Relaxed structures: InSbSe3

In a sheet of InSbSe3, one In atom in 4 was replaced by Ti, Hg or Pb. All runs used one cell of 20 atoms, in which the atoms and the in-plane lattice relaxed.

A sheet of InSbSe3, relaxed in r2SCAN:
20
Lattice="3.9465 6.9272 0 -7.893 0 0 0 0 20.0563" pbc="T T F"
Se -3.946 2.267 6.557
Se 0 2.267 6.557
Se -1.973 5.772 6.719
Se 1.973 5.772 6.719
Sb -5.92 3.418 8.025
Sb -1.973 3.418 8.025
In -3.946 0.001 8.181
In 0 0.001 8.181
Se -5.92 1.002 9.909
Se -1.973 1.002 9.909
Se -3.946 4.466 10.147
Se 0 4.466 10.147
In -1.973 3.465 11.876
In 1.973 3.465 11.876
Sb -3.946 6.882 12.031
Sb 0 6.882 12.031
Se -3.946 2.309 13.337
Se 0 2.309 13.337
Se -1.973 5.731 13.499
Se 1.973 5.731 13.499

Ti substituting for In in a sheet of InSbSe3, 1 in 4, spin-polarized, relaxed in r2SCAN (doubtful):
20
Lattice="3.9491 6.8674 0 -7.8982 0 0 0 0 20.0563" pbc="T T F"
Se -3.916 2.231 6.58
Se -0.033 2.231 6.58
Se 1.975 5.724 6.657
Se -1.975 5.781 6.814
Sb -5.924 3.41 7.961
Sb -1.975 3.388 8.096
In 0.041 6.834 8.235
In 3.908 6.834 8.235
Se -1.975 0.98 9.917
Se -5.924 1.129 10.081
Se -3.976 4.464 10.175
Se 0.027 4.464 10.175
Ti -5.924 3.377 11.683
In -1.975 3.442 11.944
Sb -3.927 6.809 12.044
Sb -0.023 6.809 12.044
Se -4.066 2.343 13.233
Se 0.117 2.343 13.233
Se 1.975 5.44 13.33
Se -1.975 5.716 13.547

Ti substituting for In in a sheet of InSbSe3, 1 in 4, spin-polarized, relaxed in PBEsol (doubtful):
20
Lattice="3.91 6.7999 0 -7.8199 0 0 0 0 20.0563" pbc="T T F"
Se -3.843 2.237 6.596
Se -0.067 2.237 6.596
Se 1.955 5.644 6.656
Se -1.955 5.712 6.807
Sb -5.865 3.376 8.01
Sb -1.955 3.381 8.151
In 0.052 6.789 8.216
In 3.858 6.789 8.216
Se -1.955 1.005 9.983
Se -5.865 1.131 10.122
Se -4.004 4.421 10.174
Se 0.094 4.421 10.174
Ti -5.865 3.318 11.721
In -1.955 3.374 11.925
Sb -3.886 6.727 11.984
Sb -0.024 6.727 11.984
Se -4.105 2.321 13.222
Se 0.195 2.321 13.222
Se 1.955 5.346 13.288
Se -1.955 5.647 13.517

Hg substituting for In in a sheet of InSbSe3, 1 in 4, relaxed in r2SCAN:
20
Lattice="3.9383 6.9252 0 -7.8765 0 0 0 0 20.0563" pbc="T T F"
Se -3.947 2.223 6.602
Se 0.009 2.223 6.602
Se -1.969 5.678 6.659
Se 1.969 5.713 6.77
Sb -5.907 3.351 8.118
Sb -1.969 3.407 8.055
In -3.905 6.837 8.182
In -0.033 6.837 8.182
Se -5.907 0.988 9.858
Se -1.969 1.053 9.935
Se -3.913 4.493 10.017
Se -0.025 4.493 10.017
In -1.969 3.486 11.82
Sb -3.916 0.007 12.02
Sb -0.023 0.007 12.02
Hg 1.969 3.554 12.063
Se -3.876 2.293 13.312
Se -0.062 2.293 13.312
Se -1.969 5.755 13.463
Se 1.969 5.913 13.554

Hg substituting for In in a sheet of InSbSe3, 1 in 4, relaxed in PBEsol:
20
Lattice="3.9099 6.8456 0 -7.8198 0 0 0 0 20.0563" pbc="T T F"
Se -3.915 2.2 6.623
Se 0.005 2.2 6.623
Se -1.955 5.618 6.661
Se 1.955 5.648 6.769
Sb -1.955 3.371 8.099
Sb -5.865 3.326 8.152
In -3.872 6.76 8.181
In -0.038 6.76 8.181
Se -5.865 0.995 9.906
Se -1.955 1.048 9.957
Se -3.894 4.461 10.029
Se -0.016 4.461 10.029
In -1.955 3.427 11.835
Sb 0.013 6.836 11.955
Sb 3.897 6.836 11.955
Hg 1.955 3.51 12.064
Se -3.859 2.252 13.299
Se -0.051 2.252 13.299
Se -1.955 5.683 13.436
Se 1.955 5.838 13.511

Pb substituting for In in a sheet of InSbSe3, 1 in 4, relaxed in r2SCAN:
20
Lattice="4.0014 6.9289 0 -8.0028 0 0 0 0 20.0563" pbc="T T F"
Se -4.05 2.25 6.595
Se 0.049 2.25 6.595
Se -2.001 5.726 6.657
Se 2.001 5.792 6.783
Sb -2.001 3.448 8.041
Sb -6.002 3.398 8.085
In -3.96 6.899 8.163
In -0.041 6.899 8.163
Se -6.002 0.994 9.862
Se -3.873 4.571 9.947
Se -0.128 4.571 9.947
Se -2.001 1.078 9.973
In -2.001 3.423 11.825
Pb -6.002 3.412 11.899
Sb 0.045 6.896 12.073
Sb 3.956 6.896 12.073
Se -3.867 2.227 13.419
Se -0.135 2.227 13.419
Se -2.001 5.704 13.453
Se 2.001 5.839 13.592

Pb substituting for In in a sheet of InSbSe3, 1 in 4, relaxed in PBEsol:
20
Lattice="3.9637 6.8581 0 -7.9274 0 0 0 0 20.0563" pbc="T T F"
Se -4.007 2.231 6.619
Se 0.044 2.231 6.619
Se -1.982 5.665 6.656
Se 1.982 5.719 6.78
Sb -1.982 3.4 8.071
Sb -5.946 3.376 8.151
In -3.922 6.823 8.154
In -0.042 6.823 8.154
Se -5.946 0.973 9.902
Se -1.982 1.072 9.979
Se -3.848 4.542 9.964
Se -0.116 4.542 9.964
In -1.982 3.383 11.841
Pb -5.946 3.38 11.915
Sb 0.036 6.822 11.998
Sb 3.928 6.822 11.998
Se -3.831 2.195 13.416
Se -0.133 2.195 13.416
Se -1.982 5.654 13.418
Se 1.982 5.789 13.55
